Orthorhombic HfTi3CN2 from first principles

HfTi3CN2 was derived from HfNb3CN2 (Imm2; itself made from Nb4N3 by substitution) by replacing Nb by Ti.

Our DFT code relaxed the cell in r2SCAN, with our DFT code's soft PAW datasets, plane waves to 500 eV, Gaussian smearing of 0.1 eV. A copy was also relaxed with PBEsol (our DFT code).

Computing times, on virtual CPUs of a shared AMD EPYC server
Method | k-points | One run
r2SCAN (our DFT code) | 12×12×12 | 3.6 min on 1 CPU
PBEsol (our DFT code) | 12×12×12 | 2 min on 1 CPU
mTASK (VASP) | 12×12×12 | not given
r2SCAN+SOC (our DFT code) | 12×12×12 | 4.4 min on 2 CPUs
HSE06 (our DFT code) | 10×10×10 | 2.3 min on 8 CPUs
HSE03+SOC (our DFT code) | 10×10×10 | 7.8 min on 16 CPUs
One run is the wall time to compute the 7-atom cell from scratch, at fixed geometry with those k-points, plus any analysis of its bands, orbitals and charges, which differs between methods.

The formation energy's elemental references include diamond-cubic C. The resistivity is only the part that phonons cause in a perfect, ordered crystal, by the Boltzmann equation with harmonic phonons and no thermal expansion. In tests, half of 74 compounds measured 1.1 to 2 times r2SCAN's value, or 1.2 to 2.1 times PBEsol's, in part from their defects. A quarter measured more, carbides often several times as much, and a few about a third less than was computed. Spin-orbit coupling is left out, and can matter with Hf: in tests with Ta, W, Re, Ir and Pt, leaving it out put the resistivity 4 to 36% low. With a mean free path under about 3 nm a real metal's resistivity begins to saturate. That is left out, and may be why PBEsol puts titanium's and vanadium's about 25% high. Vanadium's is 60% high in r2SCAN, which makes its coupling too strong. The mean over directions is the inverse of the mean conductivity, and is near a polycrystal's value.

Property | r2SCAN | PBEsol
Formation energy (eV/atom) | −1.423 | −1.382
Volume per atom (Å³) | 11.80 | 11.56
Resistivity from phonons at 300 K (mean over directions), in μΩ cm | 53.4 | 44.8
Bulk modulus (GPa) | n/a | 227

It has no band gap in r2SCAN, and the states at the Fermi level are mainly Ti d. It has none in HSE06 or HSE03+SOC either.

At 0 K, r2SCAN finds no imaginary vibration in a supercell of 448 atoms.

{"space_group": "Imm2 (No. 44)", "abc_angstrom": [4.308, 4.424, 8.666], "angles": [90, 90, 90], "sites": [["C", "2b", 0.5, 0, 0.2517], ["N", "2b", 0, 0.5, 0.2496], ["N", "2a", 0, 0, 0.0031], ["Ti", "2b", 0, 0.5, 0.0001], ["Ti", "2a", 0, 0, 0.234], ["Ti", "2b", 0.5, 0, 0.0013], ["Hf", "2a", 0, 0, 0.7603]]}